Relaxed structures: Cs2RbAsF6

Films of Cs2RbAsF6 with (110) faces were cut to different thicknesses. Each has the bulk's composition, and bare surfaces. Indices refer to the conventional cell of the ordered crystal (Fm-3m). The in-plane lattice was held at the bulk's, and all atoms relaxed.

The (110) surface of Cs2RbAsF6 (Fm-3m), 6.6 Å film, relaxed in HSE06:
20
Lattice="6.7243 0 0 0 9.5095 0 0 0 19.2291" pbc="T T F"
F 2.04 0 6.764
F 4.684 0 6.764
Rb 3.362 4.755 7.304
F 3.362 1.995 7.783
F 3.362 7.515 7.783
As 3.362 0 7.964
Cs 0 2.103 8.45
Cs 0 7.407 8.45
F 1.75 4.755 9.324
F 4.975 4.755 9.324
F 1.613 0 9.905
F 5.112 0 9.905
Cs 3.362 2.652 10.779
Cs 3.362 6.857 10.779
As 0 4.755 11.265
F 0 2.76 11.446
F 0 6.75 11.446
Rb 0 0 11.925
F 1.322 4.755 12.465
F 5.402 4.755 12.465

The (110) surface of Cs2RbAsF6 (Fm-3m), 6.6 Å film, relaxed in PBEsol:
20
Lattice="6.6443 0 0 0 9.3964 0 0 0 19.2291" pbc="T T F"
F 1.97 0 6.867
F 4.674 0 6.867
Rb 3.322 4.698 7.377
F 3.322 2.031 7.943
F 3.322 7.366 7.943
As 3.322 0 8.106
Cs 0 2.031 8.398
Cs 0 7.366 8.398
F 1.693 4.698 9.369
F 4.951 4.698 9.369
F 1.629 0 9.86
F 5.016 0 9.86
Cs 3.322 2.667 10.831
Cs 3.322 6.729 10.831
As 0 4.698 11.124
F 0 2.667 11.286
F 0 6.729 11.286
Rb 0 0 11.852
F 1.352 4.698 12.362
F 5.292 4.698 12.362

The (110) surface of Cs2RbAsF6 (Fm-3m), 6.6 Å film, relaxed in r2SCAN:
20
Lattice="6.6685 0 0 0 9.4306 0 0 0 19.2291" pbc="T T F"
F 2.006 0 6.812
F 4.662 0 6.812
Rb 3.334 4.715 7.286
F 3.334 2.004 7.822
F 3.334 7.427 7.822
As 3.334 0 8.02
Cs 0 2.082 8.445
Cs 0 7.349 8.445
F 1.733 4.715 9.312
F 4.935 4.715 9.312
F 1.601 0 9.917
F 5.068 0 9.917
Cs 3.334 2.633 10.784
Cs 3.334 6.797 10.784
As 0 4.715 11.209
F 0 2.711 11.407
F 0 6.719 11.407
Rb 0 0 11.944
F 1.328 4.715 12.417
F 5.341 4.715 12.417

The (110) surface of Cs2RbAsF6 (Fm-3m), 6.6 Å film, relaxed in r2SCAN+rVV10:
20
Lattice="6.6134 0 0 0 9.3527 0 0 0 19.2291" pbc="T T F"
F 1.976 0 6.833
F 4.637 0 6.833
Rb 3.307 4.676 7.277
F 3.307 2.001 7.838
F 3.307 7.352 7.838
As 3.307 0 8.042
Cs 0 2.069 8.446
Cs 0 7.283 8.446
F 1.715 4.676 9.304
F 4.898 4.676 9.304
F 1.591 0 9.925
F 5.022 0 9.925
Cs 3.307 2.607 10.783
Cs 3.307 6.746 10.783
As 0 4.676 11.187
F 0 2.676 11.391
F 0 6.677 11.391
Rb 0 0 11.952
F 1.33 4.676 12.396
F 5.283 4.676 12.396

The (110) surface of Cs2RbAsF6 (Fm-3m), 10.0 Å film, relaxed in HSE06:
30
Lattice="6.7243 0 0 0 9.5095 0 0 0 22.5514" pbc="T T F"
F 2.04 0 6.426
F 4.684 0 6.426
F 3.362 2.066 7.612
F 3.362 7.444 7.612
As 3.362 0 7.668
Rb 3.362 4.755 7.889
Cs 0 2.04 8.032
Cs 0 7.47 8.032
F 1.642 0 9.307
F 5.082 0 9.307
F 1.447 4.755 9.779
F 5.277 4.755 9.779
Rb 0 0 11.276
Cs 3.362 2.149 11.276
F 0 2.722 11.276
As 0 4.755 11.276
F 0 6.788 11.276
Cs 3.362 7.361 11.276
F 1.447 4.755 12.772
F 5.277 4.755 12.772
F 1.642 0 13.245
F 5.082 0 13.245
Cs 0 2.04 14.519
Cs 0 7.47 14.519
Rb 3.362 4.755 14.663
As 3.362 0 14.884
F 3.362 2.066 14.939
F 3.362 7.444 14.939
F 2.04 0 16.126
F 4.684 0 16.126

The (110) surface of Cs2RbAsF6 (Fm-3m), 10.0 Å film, relaxed in PBEsol:
30
Lattice="6.6443 0 0 0 9.3964 0 0 0 22.5514" pbc="T T F"
F 1.93 0 6.548
F 4.714 0 6.548
As 3.322 0 7.807
F 3.322 2.08 7.837
F 3.322 7.316 7.837
Rb 3.322 4.698 7.922
Cs 0 1.998 8.086
Cs 0 7.398 8.086
F 1.7 0 9.389
F 4.944 0 9.389
F 1.442 4.698 9.78
F 5.202 4.698 9.78
Rb 0 0 11.276
Cs 3.322 2.17 11.276
F 0 2.656 11.276
As 0 4.698 11.276
F 0 6.74 11.276
Cs 3.322 7.226 11.276
F 1.442 4.698 12.771
F 5.202 4.698 12.771
F 1.7 0 13.163
F 4.944 0 13.163
Cs 0 1.998 14.466
Cs 0 7.398 14.466
Rb 3.322 4.698 14.629
As 3.322 0 14.744
F 3.322 2.08 14.714
F 3.322 7.316 14.714
F 1.93 0 16.003
F 4.714 0 16.003

The (110) surface of Cs2RbAsF6 (Fm-3m), 10.0 Å film, relaxed in r2SCAN:
30
Lattice="6.6685 0 0 0 9.4306 0 0 0 22.5514" pbc="T T F"
F 1.997 0 6.466
F 4.671 0 6.466
As 3.334 0 7.712
F 3.334 2.072 7.671
F 3.334 7.359 7.671
Rb 3.334 4.715 7.879
Cs 0 2.045 8.078
Cs 0 7.386 8.078
F 1.648 0 9.343
F 5.02 0 9.343
F 1.446 4.715 9.774
F 5.223 4.715 9.774
Rb 0 0 11.276
Cs 3.334 2.138 11.276
F 0 2.679 11.276
As 0 4.715 11.276
F 0 6.752 11.276
Cs 3.334 7.293 11.276
F 1.446 4.715 12.778
F 5.223 4.715 12.778
F 1.648 0 13.209
F 5.02 0 13.209
Cs 0 2.045 14.474
Cs 0 7.386 14.474
Rb 3.334 4.715 14.672
As 3.334 0 14.839
F 3.334 2.072 14.88
F 3.334 7.359 14.88
F 1.997 0 16.085
F 4.671 0 16.085

The (110) surface of Cs2RbAsF6 (Fm-3m), 10.0 Å film, relaxed in r2SCAN+rVV10:
30
Lattice="6.6134 0 0 0 9.3527 0 0 0 22.5514" pbc="T T F"
F 1.96 0 6.495
F 4.653 0 6.495
As 3.307 0 7.738
F 3.307 2.066 7.706
F 3.307 7.286 7.706
Rb 3.307 4.676 7.875
Cs 0 2.042 8.113
Cs 0 7.31 8.113
F 1.652 0 9.37
F 4.962 0 9.37
F 1.442 4.676 9.776
F 5.171 4.676 9.776
Rb 0 0 11.276
Cs 3.307 2.126 11.276
F 0 2.646 11.276
As 0 4.676 11.276
F 0 6.707 11.276
Cs 3.307 7.227 11.276
F 1.442 4.676 12.776
F 5.171 4.676 12.776
F 1.652 0 13.181
F 4.962 0 13.181
Cs 0 2.042 14.438
Cs 0 7.31 14.438
Rb 3.307 4.676 14.676
As 3.307 0 14.813
F 3.307 2.066 14.845
F 3.307 7.286 14.845
F 1.96 0 16.056
F 4.653 0 16.056

The (110) surface of Cs2RbAsF6 (Fm-3m), 13.3 Å film, relaxed in HSE06:
40
Lattice="6.7243 0 0 0 9.5095 0 0 0 25.8737" pbc="T T F"
F 2.045 0 6.463
F 4.679 0 6.463
Rb 3.362 4.755 7.241
F 3.362 2.008 7.529
F 3.362 7.501 7.529
As 3.362 0 7.672
Cs 0 2.079 8.175
Cs 0 7.431 8.175
F 1.733 4.755 9.267
F 4.991 4.755 9.267
F 1.601 0 9.535
F 5.123 0 9.535
Cs 3.362 2.441 10.627
Cs 3.362 7.069 10.627
As 0 4.755 11.015
F 0 2.766 11.225
F 0 6.743 11.225
Rb 0 0 11.649
F 1.306 4.755 12.297
F 5.418 4.755 12.297
F 2.056 0 13.577
F 4.668 0 13.577
Rb 3.362 4.755 14.225
F 3.362 1.989 14.649
F 3.362 7.521 14.649
As 3.362 0 14.859
Cs 0 2.314 15.246
Cs 0 7.196 15.246
F 1.761 4.755 16.339
F 4.963 4.755 16.339
F 1.629 0 16.607
F 5.095 0 16.607
Cs 3.362 2.676 17.699
Cs 3.362 6.834 17.699
As 0 4.755 18.202
F 0 2.747 18.345
F 0 6.763 18.345
Rb 0 0 18.633
F 1.317 4.755 19.41
F 5.407 4.755 19.41

The (110) surface of Cs2RbAsF6 (Fm-3m), 13.3 Å film, relaxed in PBEsol:
40
Lattice="6.6443 0 0 0 9.3964 0 0 0 25.8737" pbc="T T F"
F 1.971 0 6.644
F 4.673 0 6.644
Rb 3.322 4.698 7.396
F 3.322 2.046 7.792
F 3.322 7.351 7.792
As 3.322 0 7.892
Cs 0 2.009 8.21
Cs 0 7.387 8.21
F 1.651 4.698 9.379
F 4.994 4.698 9.379
F 1.629 0 9.586
F 5.015 0 9.586
Cs 3.322 2.433 10.779
Cs 3.322 6.963 10.779
As 0 4.698 10.977
F 0 2.673 11.142
F 0 6.724 11.142
Rb 0 0 11.664
F 1.347 4.698 12.315
F 5.297 4.698 12.315
F 1.975 0 13.559
F 4.669 0 13.559
Rb 3.322 4.698 14.209
F 3.322 2.026 14.732
F 3.322 7.371 14.732
As 3.322 0 14.897
Cs 0 2.265 15.094
Cs 0 7.131 15.094
F 1.693 4.698 16.288
F 4.951 4.698 16.288
F 1.671 0 16.495
F 4.973 0 16.495
Cs 3.322 2.689 17.664
Cs 3.322 6.707 17.664
As 0 4.698 17.982
F 0 2.652 18.082
F 0 6.744 18.082
Rb 0 0 18.478
F 1.351 4.698 19.23
F 5.293 4.698 19.23

The (110) surface of Cs2RbAsF6 (Fm-3m), 13.3 Å film, relaxed in r2SCAN:
40
Lattice="6.6685 0 0 0 9.4306 0 0 0 25.8737" pbc="T T F"
F 2.013 0 6.598
F 4.655 0 6.598
Rb 3.334 4.715 7.321
F 3.334 2.02 7.671
F 3.334 7.41 7.671
As 3.334 0 7.819
Cs 0 2.068 8.248
Cs 0 7.362 8.248
F 1.732 4.715 9.364
F 4.936 4.715 9.364
F 1.585 0 9.611
F 5.083 0 9.611
Cs 3.334 2.411 10.76
Cs 3.334 7.02 10.76
As 0 4.715 11.039
F 0 2.718 11.274
F 0 6.713 11.274
Rb 0 0 11.701
F 1.303 4.715 12.34
F 5.365 4.715 12.34
F 2.031 0 13.533
F 4.637 0 13.533
Rb 3.334 4.715 14.173
F 3.334 1.998 14.6
F 3.334 7.433 14.6
As 3.334 0 14.835
Cs 0 2.305 15.114
Cs 0 7.126 15.114
F 1.749 4.715 16.263
F 4.919 4.715 16.263
F 1.602 0 16.51
F 5.066 0 16.51
Cs 3.334 2.647 17.625
Cs 3.334 6.783 17.625
As 0 4.715 18.055
F 0 2.695 18.202
F 0 6.736 18.202
Rb 0 0 18.552
F 1.321 4.715 19.276
F 5.348 4.715 19.276

The (110) surface of Cs2RbAsF6 (Fm-3m), 13.3 Å film, relaxed in r2SCAN+rVV10:
40
Lattice="6.6134 0 0 0 9.3527 0 0 0 25.8737" pbc="T T F"
F 1.981 0 6.685
F 4.633 0 6.685
Rb 3.307 4.676 7.395
F 3.307 2.02 7.771
F 3.307 7.332 7.771
As 3.307 0 7.91
Cs 0 2.062 8.309
Cs 0 7.291 8.309
F 1.725 4.676 9.444
F 4.888 4.676 9.444
F 1.579 0 9.666
F 5.035 0 9.666
Cs 3.307 2.369 10.866
Cs 3.307 6.983 10.866
As 0 4.676 11.072
F 0 2.681 11.326
F 0 6.672 11.326
Rb 0 0 11.727
F 1.295 4.676 12.386
F 5.318 4.676 12.386
F 2.012 0 13.487
F 4.602 0 13.487
Rb 3.307 4.676 14.147
F 3.307 1.996 14.548
F 3.307 7.357 14.548
As 3.307 0 14.801
Cs 0 2.307 15.008
Cs 0 7.046 15.008
F 1.728 4.676 16.208
F 4.885 4.676 16.208
F 1.582 0 16.43
F 5.032 0 16.43
Cs 3.307 2.615 17.564
Cs 3.307 6.738 17.564
As 0 4.676 17.963
F 0 2.656 18.103
F 0 6.697 18.103
Rb 0 0 18.479
F 1.326 4.676 19.189
F 5.287 4.676 19.189
